Relaxed structures: La2FeTiS6

In La2FeTiS6, every Ti atom was replaced by V, Zr or Sn. Each began in the structure of La2FeTiS6, and the atoms and the lattice relaxed within its symmetry.

La2FeZrS6 (Fm-3m), held on the lattice of La2FeTiS6, relaxed in PBEsol:
{"group": "Fm-3m", "cell": {"a": 9.081}, "sites": [["Fe", "4b", 0, 0, 0.5], ["La", "8c", 0.25, 0.25, 0.25], ["S", "24e", 0, 0, 0.2637], ["Zr", "4a", 0, 0, 0]]}
